Relaxed structures: Mg2Zn3S5

In Mg2Zn3S5, every Mg atom was replaced by Be, Ca or Hg. Each began in the structure of Mg2Zn3S5, and the atoms and the lattice relaxed within its symmetry.

Mg2Zn3S5 (R3m), relaxed in r2SCAN:
{"group": "R3m", "cell": {"a": 3.881, "c": 47.791}, "sites": [["Mg", "3a", 0, 0, 0.4684], ["Mg", "3a", 0, 0, 0.7318], ["S", "3a", 0, 0, 0.0468], ["S", "3a", 0, 0, 0.3156], ["S", "3a", 0, 0, 0.5198], ["S", "3a", 0, 0, 0.783], ["S", "3a", 0, 0, 0.9177], ["Zn", "3a", 0, 0, 0.2667], ["Zn", "3a", 0, 0, 0.8689], ["Zn", "3a", 0, 0, 0.9979]]}

Be2Zn3S5 (R3m), relaxed in PBEsol:
{"group": "R3m", "cell": {"a": 3.638, "c": 45.001}, "sites": [["Be", "3a", 0, 0, 0.2635], ["Be", "3a", 0, 0, 0.5361], ["S", "3a", 0, 0, 0.0858], ["S", "3a", 0, 0, 0.2171], ["S", "3a", 0, 0, 0.4897], ["S", "3a", 0, 0, 0.6818], ["S", "3a", 0, 0, 0.9442], ["Zn", "3a", 0, 0, 0.1368], ["Zn", "3a", 0, 0, 0.7329], ["Zn", "3a", 0, 0, 0.9955]]}

Ca2Zn3S5 (R3m), unstable to distortion according to a learned potential, relaxed in PBEsol:
{"group": "R3m", "cell": {"a": 3.958, "c": 50.843}, "sites": [["Ca", "3a", 0, 0, 0.2708], ["Ca", "3a", 0, 0, 0.5267], ["S", "3a", 0, 0, 0.0801], ["S", "3a", 0, 0, 0.2179], ["S", "3a", 0, 0, 0.4732], ["S", "3a", 0, 0, 0.6874], ["S", "3a", 0, 0, 0.9616], ["Zn", "3a", 0, 0, 0.0071], ["Zn", "3a", 0, 0, 0.1256], ["Zn", "3a", 0, 0, 0.733]]}

Hg2Zn3S5 (R3m), relaxed in r2SCAN:
{"group": "R3m", "cell": {"a": 3.933, "c": 49.233}, "sites": [["Hg", "3a", 0, 0, 0.2685], ["Hg", "3a", 0, 0, 0.5281], ["S", "3a", 0, 0, 0.0817], ["S", "3a", 0, 0, 0.2176], ["S", "3a", 0, 0, 0.4769], ["S", "3a", 0, 0, 0.686], ["S", "3a", 0, 0, 0.9576], ["Zn", "3a", 0, 0, 0.0046], ["Zn", "3a", 0, 0, 0.1289], ["Zn", "3a", 0, 0, 0.7333]]}
